Relaxed structures: HfMoSi

In HfMoSi, one Mo atom in 9 was replaced by Nb, Ta or W. All runs used one cell of 27 atoms, in which the atoms and the lattice relaxed.

HfMoSi (P31m), relaxed in r2SCAN:
{"group": "P31m", "cell": {"a": 7.028, "c": 3.454}, "sites": [["Hf", "3c", 0, 0.3963, 0.0002], ["Mo", "3c", 0, 0.7416, 0.4999], ["Si", "1a", 0, 0, 0.9997], ["Si", "2b", "1/3", "2/3", 0.5001]]}

HfMoSi (P31m), relaxed in PBEsol:
{"group": "P31m", "cell": {"a": 6.991, "c": 3.43}, "sites": [["Hf", "3c", 0, 0.3975, 0.9999], ["Mo", "3c", 0, 0.7416, 0.5001], ["Si", "1a", 0, 0, 0.0002], ["Si", "2b", "1/3", "2/3", 0.4999]]}

HfMoSi (P31m), relaxed in HSE06:
{"group": "P31m", "cell": {"a": 7.037, "c": 3.435}, "sites": [["Hf", "3c", 0, 0.3914, 0.0002], ["Mo", "3c", 0, 0.741, 0.4999], ["Si", "1a", 0, 0, 0.9997], ["Si", "2b", "1/3", "2/3", 0.5]]}

Nb substituting for Mo in HfMoSi (P31m), 1 in 9, relaxed in r2SCAN:
27
Lattice="3.5249 6.0938 -3.4733 3.5161 -6.0901 -3.4757 -7.0398 -0.0058 -3.4733" pbc="T T T"
Mo -0.916 -1.541 -8.69
Mo 1.792 0.023 -8.69
Nb -0.895 1.551 -8.685
Hf -2.095 -3.678 -6.964
Hf 1.397 -2.419 -6.953
Hf 4.232 -0.024 -6.964
Hf -2.806 -0.019 -6.929
Si 0.017 -0.03 -6.884
Hf 1.419 2.421 -6.929
Hf -2.134 3.697 -6.921
Mo 2.605 -4.512 -5.226
Si 0.001 -4.069 -5.223
Si -3.517 -2.029 -5.2
Si 3.523 -2.035 -5.223
Mo -0.91 -1.591 -5.186
Mo -5.21 0.002 -5.23
Mo 1.833 -0.007 -5.186
Mo -0.907 1.572 -5.199
Si -3.516 2.036 -5.21
Si 3.516 2.031 -5.2
Si -0.005 4.063 -5.21
Mo 2.603 4.513 -5.23
Hf 1.386 -2.4 -3.499
Hf -2.789 0.008 -3.476
Si -0.002 0.003 -3.471
Hf 1.387 2.419 -3.476
Si 0.009 -0.015 -0.068

Nb substituting for Mo in HfMoSi (P31m), 1 in 9, relaxed in PBEsol:
27
Lattice="3.5018 6.0628 -3.4461 3.5004 -6.0629 -3.4476 -7.0014 -0.0012 -3.4461" pbc="T T T"
Mo -0.905 -1.544 -8.621
Mo 1.79 0.012 -8.621
Nb -0.899 1.558 -8.616
Hf -2.083 -3.652 -6.907
Hf 1.394 -2.415 -6.896
Hf -2.791 -0.012 -6.879
Hf 4.204 -0.022 -6.907
Hf 1.406 2.412 -6.879
Hf -2.121 3.673 -6.873
Si 0.016 -0.028 -6.843
Mo 2.594 -4.493 -5.181
Si 0.002 -4.048 -5.179
Si -3.493 -2.009 -5.161
Si 3.505 -2.026 -5.179
Mo -5.182 0.006 -5.187
Mo -0.903 1.563 -5.161
Si -3.496 2.025 -5.168
Si 3.486 2.021 -5.161
Si -0.006 4.041 -5.168
Mo 2.586 4.49 -5.187
Mo -0.903 -1.58 -5.147
Mo 1.82 -0.008 -5.147
Hf 1.383 -2.395 -3.466
Hf -2.781 0.01 -3.446
Si -0.002 0.003 -3.443
Hf 1.382 2.414 -3.446
Si 0.008 -0.014 -0.055

Nb substituting for Mo in HfMoSi (P31m), 1 in 9, relaxed in HSE06:
27
Lattice="3.5459 6.0852 -3.4756 3.5007 -6.0634 -3.4831 -7.0429 -0.0282 -3.4756" pbc="T T T"
Mo -0.945 -1.487 -8.699
Mo 1.76 0.075 -8.699
Nb -0.845 1.464 -8.692
Hf -2.105 -3.694 -6.977
Hf 1.382 -2.393 -6.969
Hf 4.252 -0.024 -6.977
Hf -2.81 -0.052 -6.923
Hf 1.45 2.407 -6.923
Hf -2.135 3.698 -6.913
Si 0.022 -0.038 -6.822
Mo 2.584 -4.476 -5.251
Si -0.007 -4.065 -5.234
Si -3.543 -2.064 -5.2
Si 3.524 -2.027 -5.234
Mo -0.925 -1.604 -5.178
Mo -5.207 -0.01 -5.246
Mo 1.852 -0.001 -5.178
Mo -0.911 1.578 -5.189
Si -3.517 2.032 -5.22
Si 3.559 2.037 -5.2
Si -0.001 4.062 -5.22
Mo 2.613 4.504 -5.246
Hf 1.374 -2.379 -3.519
Hf -2.764 -0.009 -3.492
Si -0.002 0.004 -3.48
Hf 1.39 2.389 -3.492
Si 0.012 -0.02 -0.124

Ta substituting for Mo in HfMoSi (P31m), 1 in 9, relaxed in r2SCAN:
27
Lattice="3.5296 6.0867 -3.4794 3.5082 -6.0763 -3.4829 -7.036 -0.0134 -3.4794" pbc="T T T"
Mo -0.927 -1.51 -8.706
Mo 1.771 0.048 -8.706
Ta -0.872 1.511 -8.701
Hf -2.097 -3.668 -6.979
Hf 1.393 -2.413 -6.968
Hf 4.225 -0.018 -6.979
Hf -2.817 -0.031 -6.934
Si 0.021 -0.036 -6.869
Hf 1.435 2.424 -6.934
Hf -2.125 3.68 -6.927
Mo 2.597 -4.498 -5.238
Si -0.003 -4.065 -5.239
Si -3.531 -2.051 -5.206
Si 3.522 -2.029 -5.239
Mo -0.919 -1.593 -5.189
Mo -5.203 -0.003 -5.245
Mo 1.839 -0.001 -5.189
Mo -0.908 1.573 -5.206
Si -3.516 2.035 -5.218
Si 3.541 2.033 -5.206
Si -0.004 4.063 -5.218
Mo 2.604 4.505 -5.245
Hf 1.386 -2.401 -3.511
Hf -2.793 0.001 -3.488
Si -0.003 0.005 -3.48
Hf 1.395 2.419 -3.488
Si 0.014 -0.024 -0.093

Ta substituting for Mo in HfMoSi (P31m), 1 in 9, relaxed in PBEsol:
27
Lattice="3.5045 6.0578 -3.4501 3.4951 -6.0537 -3.4524 -6.9985 -0.0061 -3.4501" pbc="T T T"
Mo -0.912 -1.523 -8.633
Mo 1.775 0.028 -8.633
Ta -0.885 1.532 -8.628
Hf -2.084 -3.645 -6.917
Hf 1.392 -2.411 -6.906
Hf -2.799 -0.02 -6.882
Hf 4.199 -0.018 -6.917
Hf 1.417 2.414 -6.882
Hf -2.114 3.661 -6.877
Si 0.02 -0.034 -6.831
Mo 2.589 -4.484 -5.188
Si -0.001 -4.045 -5.191
Si -3.502 -2.024 -5.164
Si 3.503 -2.022 -5.191
Mo -5.176 0.002 -5.198
Mo -0.903 1.564 -5.167
Si -3.496 2.026 -5.173
Si 3.503 2.021 -5.164
Si -0.006 4.041 -5.173
Mo 2.586 4.484 -5.198
Mo -0.909 -1.582 -5.148
Mo 1.824 -0.004 -5.148
Hf 1.383 -2.395 -3.474
Hf -2.785 0.006 -3.454
Hf 1.387 2.415 -3.454
Si -0.003 0.006 -3.448
Si 0.013 -0.022 -0.074

Ta substituting for Mo in HfMoSi (P31m), 1 in 9, relaxed in HSE06:
27
Lattice="3.5487 6.0797 -3.4813 3.4951 -6.0537 -3.4899 -7.0395 -0.0334 -3.4813" pbc="T T T"
Mo -0.954 -1.457 -8.715
Mo 1.739 0.097 -8.715
Ta -0.823 1.426 -8.704
Hf -2.103 -3.684 -6.991
Hf 1.384 -2.398 -6.986
Hf 4.242 -0.021 -6.991
Hf -2.824 -0.063 -6.929
Hf 1.467 2.414 -6.929
Hf -2.124 3.679 -6.921
Si 0.028 -0.048 -6.809
Mo 2.578 -4.465 -5.263
Mo -5.204 -0.013 -5.26
Mo 2.614 4.501 -5.26
Si -0.01 -4.059 -5.248
Si -3.551 -2.076 -5.205
Si 3.52 -2.021 -5.248
Mo -0.931 -1.605 -5.182
Mo 1.856 0.004 -5.182
Mo -0.911 1.578 -5.198
Si -3.517 2.031 -5.227
Si 3.573 2.037 -5.205
Si 0 4.061 -5.227
Hf 1.376 -2.384 -3.527
Hf -2.772 -0.013 -3.502
Si -0.004 0.006 -3.489
Hf 1.397 2.394 -3.502
Si 0.017 -0.029 -0.147

W substituting for Mo in HfMoSi (P31m), 1 in 9, relaxed in r2SCAN:
27
Lattice="3.5152 6.0852 -3.4548 3.5124 -6.0836 -3.4549 -7.0276 -0.0017 -3.4548" pbc="T T T"
Mo -0.909 -1.562 -8.638
Mo 1.808 0.006 -8.638
W -0.904 1.565 -8.638
Hf -2.125 -3.672 -6.91
Hf 1.391 -2.409 -6.91
Hf -2.788 -0.003 -6.905
Si 0.003 -0.006 -6.898
Hf 4.242 0.005 -6.91
Hf 1.397 2.413 -6.905
Hf -2.119 3.671 -6.903
Mo 2.604 -4.51 -5.18
Si -0.003 -4.057 -5.187
Si -3.519 -2.041 -5.18
Si 3.515 -2.026 -5.187
Mo -0.912 -1.573 -5.181
Mo -5.209 -0.002 -5.184
Mo 1.818 0.004 -5.181
Mo -0.908 1.573 -5.186
Si -3.516 2.03 -5.179
Si 3.527 2.027 -5.18
Si 0 4.059 -5.179
Mo 2.606 4.51 -5.184
Hf 1.392 -2.411 -3.458
Hf -2.788 -0.002 -3.457
Si -0.001 0.002 -3.455
Hf 1.396 2.414 -3.457
Si 0.003 -0.006 -0.014

W substituting for Mo in HfMoSi (P31m), 1 in 9, relaxed in PBEsol:
27
Lattice="3.4964 6.0541 -3.4304 3.4948 -6.0532 -3.4305 -6.9912 -0.0009 -3.4304" pbc="T T T"
Mo -0.904 -1.556 -8.577
Mo 1.799 0.005 -8.577
W -0.9 1.558 -8.577
Hf -2.11 -3.646 -6.862
Hf 1.389 -2.405 -6.862
Hf -2.781 -0.002 -6.857
Hf 4.212 0.004 -6.862
Hf 1.392 2.408 -6.857
Hf -2.104 3.645 -6.856
Si 0.004 -0.007 -6.849
Si -0.002 -4.036 -5.15
Si 3.496 -2.016 -5.15
Mo 2.591 -4.488 -5.143
Si -3.499 -2.026 -5.143
Mo -0.907 -1.565 -5.144
Mo -5.182 -0.001 -5.148
Mo 1.809 0.003 -5.144
Mo -0.903 1.565 -5.149
Si -3.497 2.019 -5.142
Si 3.504 2.017 -5.143
Si 0 4.038 -5.142
Mo 2.592 4.487 -5.148
Hf 1.389 -2.406 -3.433
Hf -2.782 -0.002 -3.432
Si -0.001 0.002 -3.43
Hf 1.392 2.408 -3.432
Si 0.004 -0.007 -0.014

W substituting for Mo in HfMoSi (P31m), 1 in 9, relaxed in HSE06:
27
Lattice="3.5223 6.0937 -3.4361 3.5162 -6.0903 -3.4363 -7.0384 -0.0035 -3.4361" pbc="T T T"
Mo -0.913 -1.564 -8.592
Mo 1.811 0.009 -8.592
W -0.907 1.571 -8.591
Hf -2.141 -3.708 -6.874
Hf 1.374 -2.381 -6.874
Hf -2.762 -0.009 -6.864
Si 0.003 -0.005 -6.856
Hf 4.281 0 -6.874
Hf 1.389 2.388 -6.864
Hf -2.141 3.708 -6.863
Mo 2.604 -4.51 -5.152
Si -0.003 -4.063 -5.161
Si -3.524 -2.05 -5.151
Si 3.52 -2.029 -5.161
Mo -0.917 -1.579 -5.152
Mo -5.212 -0.003 -5.156
Mo 1.826 0.005 -5.152
Mo -0.912 1.58 -5.158
Si -3.521 2.033 -5.151
Si 3.537 2.027 -5.151
Si 0 4.066 -5.151
Mo 2.609 4.512 -5.156
Hf 1.376 -2.384 -3.442
Hf -2.758 0.001 -3.44
Si -0.002 0.003 -3.436
Hf 1.378 2.389 -3.44
Si 0.003 -0.006 -0.02
